Relaxed structures: TaSnSe4

In TaSnSe4, every Se atom was replaced by S or Te. Each began in the structure of TaSnSe4, and the atoms and the lattice relaxed within its symmetry.

TaSnS4 (P2/m), held on the lattice of TaSnSe4, relaxed in PBE+D3(BJ):
{"group": "P2/m", "cell": {"a": 5.908, "b": 3.63, "c": 6.774, "beta": 91.28}, "sites": [["S", "2m", 0.2356, 0, 0.3055], ["S", "2n", 0.2348, 0.5, 0.8528], ["Sn", "1f", 0, 0.5, 0.5], ["Ta", "1a", 0, 0, 0]]}
